Relaxed structures: Ba5SnS6

Films of Ba5SnS6 with (010) faces were cut to different thicknesses. Each has the bulk's composition, and bare surfaces. Indices refer to the conventional cell of the ordered crystal (C2/m). On the cubic axes of the simpler crystal in which Sn and Ba aren't told apart, (010) is of the type {110}. The in-plane lattice was held at the bulk's, and all atoms relaxed.

The (010) surface of Ba5SnS6 (C2/m), 6.6 Å film, relaxed in HSE06:
12
Lattice="7.7357 0.0001 0 -2.582 7.3002 0 0 0 17.4213" pbc="T T F"
Ba 0 0 6.608
S 5.099 1.744 6.626
Ba 2.577 3.65 6.608
S 0.054 5.556 6.626
Sn 3.868 0 8.711
S 1.338 1.79 8.711
Ba -1.291 3.65 8.711
S 3.815 5.51 8.711
Ba 0 0 10.813
S 5.099 1.744 10.795
Ba 2.577 3.65 10.813
S 0.054 5.556 10.795

The (010) surface of Ba5SnS6 (C2/m), 6.6 Å film, relaxed in PBEsol:
12
Lattice="7.6455 0 0 -2.552 7.214 0 0 0 17.4213" pbc="T T F"
Ba 0 0 6.623
Ba 2.547 3.607 6.623
S 5.038 1.722 6.653
S 0.055 5.492 6.653
Sn 3.823 0 8.711
S 1.328 1.765 8.711
Ba -1.276 3.607 8.711
S 3.765 5.449 8.711
Ba 0 0 10.798
S 5.038 1.722 10.768
Ba 2.547 3.607 10.799
S 0.055 5.492 10.768

The (010) surface of Ba5SnS6 (C2/m), 6.6 Å film, relaxed in r2SCAN:
12
Lattice="7.7554 0.0001 0 -2.5886 7.3182 0 0 0 17.4213" pbc="T T F"
Ba 0 0 6.596
S 5.111 1.747 6.622
Ba 2.583 3.659 6.596
S 0.056 5.571 6.622
Sn 3.878 0 8.711
S 1.341 1.795 8.711
Ba -1.294 3.659 8.711
S 3.826 5.524 8.711
Ba 0 0 10.825
S 5.111 1.747 10.8
Ba 2.583 3.659 10.825
S 0.056 5.571 10.8

The (010) surface of Ba5SnS6 (C2/m), 13.3 Å film, relaxed in HSE06:
24
Lattice="7.7357 0.0001 0 -2.582 7.3002 0 0 0 24.0466" pbc="T T F"
Ba 0 0 6.491
S 5.043 1.657 6.509
Ba 2.577 3.65 6.497
S 0.111 5.643 6.509
Sn 3.868 0 8.203
S 1.319 1.812 8.423
S 3.834 5.488 8.423
Ba -1.291 3.65 8.681
Ba 0 0 10.861
S 5.204 1.925 10.978
Ba 2.577 3.65 11.008
S -0.05 5.376 10.978
Ba 3.868 0 13.038
S 1.241 1.726 13.069
S 3.913 5.575 13.069
Ba -1.291 3.65 13.185
Ba 0 0 15.366
S 5.125 1.838 15.624
S 0.028 5.462 15.624
Sn 2.577 3.65 15.844
Ba 3.868 0 17.55
S 1.402 1.993 17.537
S 3.752 5.307 17.537
Ba -1.291 3.65 17.556

The (010) surface of Ba5SnS6 (C2/m), 13.3 Å film, relaxed in PBEsol:
24
Lattice="7.6455 0 0 -2.552 7.214 0 0 0 24.0466" pbc="T T F"
Ba 0 0 6.57
S 4.998 1.657 6.621
Ba 2.547 3.607 6.568
S 0.096 5.557 6.621
Sn 3.823 0 8.352
S 1.32 1.784 8.505
S 3.773 5.43 8.505
Ba -1.276 3.607 8.711
Ba 0 0 10.881
S 5.136 1.879 10.98
Ba 2.547 3.607 10.999
S -0.042 5.335 10.98
Ba 3.823 0 13.048
S 1.234 1.728 13.067
S 3.86 5.486 13.067
Ba -1.276 3.607 13.165
Ba 0 0 15.336
S 5.049 1.823 15.541
S 0.044 5.391 15.541
Sn 2.547 3.607 15.695
S 1.372 1.95 17.425
S 3.722 5.264 17.425
Ba 3.823 0 17.479
Ba -1.276 3.607 17.476

The (010) surface of Ba5SnS6 (C2/m), 13.3 Å film, relaxed in r2SCAN:
24
Lattice="7.7554 0.0001 0 -2.5886 7.3182 0 0 0 24.0466" pbc="T T F"
Ba 0 0 6.477
S 5.056 1.662 6.506
Ba 2.583 3.659 6.48
S 0.111 5.657 6.506
Sn 3.878 0 8.206
S 1.324 1.819 8.423
S 3.843 5.499 8.423
Ba -1.294 3.659 8.676
Ba 0 0 10.854
S 5.217 1.926 10.975
Ba 2.583 3.659 10.997
S -0.051 5.392 10.975
Ba 3.878 0 13.05
S 1.244 1.733 13.071
S 3.923 5.585 13.071
Ba -1.294 3.659 13.193
Ba 0 0 15.371
S 5.137 1.84 15.623
S 0.03 5.478 15.623
Sn 2.583 3.659 15.841
S 1.405 1.997 17.54
S 3.762 5.321 17.54
Ba 3.878 0 17.567
Ba -1.294 3.659 17.569

The (010) surface of Ba5SnS6 (C2/m), 19.9 Å film, relaxed in HSE06:
36
Lattice="7.7357 0.0001 0 -2.582 7.3002 0 0 0 30.6718" pbc="T T F"
Ba 0 0 6.476
S 5.038 1.66 6.473
Ba 2.577 3.65 6.488
S 0.115 5.64 6.473
Sn 3.868 0 8.196
S 1.318 1.797 8.429
S 3.835 5.503 8.429
Ba -1.291 3.65 8.627
Ba 0 0 10.877
S 5.224 1.896 10.878
Ba 2.577 3.65 10.908
S -0.07 5.405 10.878
Ba 3.868 0 13.045
S 1.321 1.859 13.137
S 3.833 5.441 13.137
Ba -1.291 3.65 13.15
Ba 0 0 15.336
S 5.045 1.852 15.336
Sn 2.577 3.65 15.336
S 0.109 5.448 15.336
S 1.321 1.859 17.535
Ba -1.291 3.65 17.522
S 3.833 5.441 17.535
Ba 3.868 0 17.627
Ba 0 0 19.795
S 5.224 1.896 19.794
Ba 2.577 3.65 19.764
S -0.07 5.405 19.794
Ba -1.291 3.65 22.045
S 1.318 1.797 22.243
S 3.835 5.503 22.243
Sn 3.868 0 22.476
Ba 0 0 24.196
S 5.038 1.66 24.199
Ba 2.577 3.65 24.184
S 0.115 5.64 24.199

The (010) surface of Ba5SnS6 (C2/m), 19.9 Å film, relaxed in PBEsol:
36
Lattice="7.6455 0 0 -2.552 7.214 0 0 0 30.6718" pbc="T T F"
Ba 0 0 6.587
S 4.992 1.659 6.619
Ba 2.547 3.607 6.599
S 0.101 5.555 6.619
Sn 3.823 0 8.38
S 1.315 1.767 8.547
S 3.779 5.447 8.547
Ba -1.276 3.607 8.695
Ba 0 0 10.931
S 5.149 1.856 10.923
S -0.055 5.358 10.923
Ba 2.547 3.607 10.953
Ba 3.823 0 13.078
S 1.304 1.84 13.164
Ba -1.276 3.607 13.17
S 3.79 5.374 13.164
Ba 0 0 15.336
S 4.997 1.827 15.336
Sn 2.547 3.607 15.336
S 0.096 5.387 15.336
S 1.304 1.84 17.507
Ba -1.276 3.607 17.502
S 3.79 5.374 17.507
Ba 3.823 0 17.593
Ba 0 0 19.741
S 5.149 1.856 19.749
Ba 2.547 3.607 19.719
S -0.055 5.358 19.749
Ba -1.276 3.607 21.977
S 1.315 1.767 22.125
S 3.779 5.447 22.125
Sn 3.823 0 22.292
Ba 0 0 24.084
S 4.992 1.659 24.053
Ba 2.547 3.607 24.073
S 0.101 5.555 24.053

The (010) surface of Ba5SnS6 (C2/m), 19.9 Å film, relaxed in r2SCAN:
36
Lattice="7.7554 0.0001 0 -2.5886 7.3182 0 0 0 30.6718" pbc="T T F"
Ba 0 0 6.451
S 5.052 1.665 6.457
Ba 2.583 3.659 6.462
S 0.115 5.653 6.457
Sn 3.878 0 8.185
S 1.322 1.802 8.419
S 3.845 5.516 8.419
Ba -1.294 3.659 8.61
Ba 0 0 10.865
S 5.236 1.9 10.867
Ba 2.583 3.659 10.891
S -0.069 5.418 10.867
Ba 3.878 0 13.038
S 1.323 1.863 13.13
Ba -1.294 3.659 13.147
S 3.844 5.455 13.13
Ba 0 0 15.336
S 5.061 1.853 15.336
Sn 2.583 3.659 15.336
S 0.106 5.465 15.336
S 1.323 1.863 17.542
Ba -1.294 3.659 17.525
S 3.844 5.455 17.542
Ba 3.878 0 17.633
Ba 0 0 19.807
S 5.236 1.9 19.805
Ba 2.583 3.659 19.78
S -0.069 5.418 19.805
Ba -1.294 3.659 22.061
S 1.322 1.802 22.253
S 3.845 5.516 22.253
Sn 3.878 0 22.487
Ba 0 0 24.221
S 5.052 1.665 24.215
Ba 2.583 3.659 24.21
S 0.115 5.653 24.215
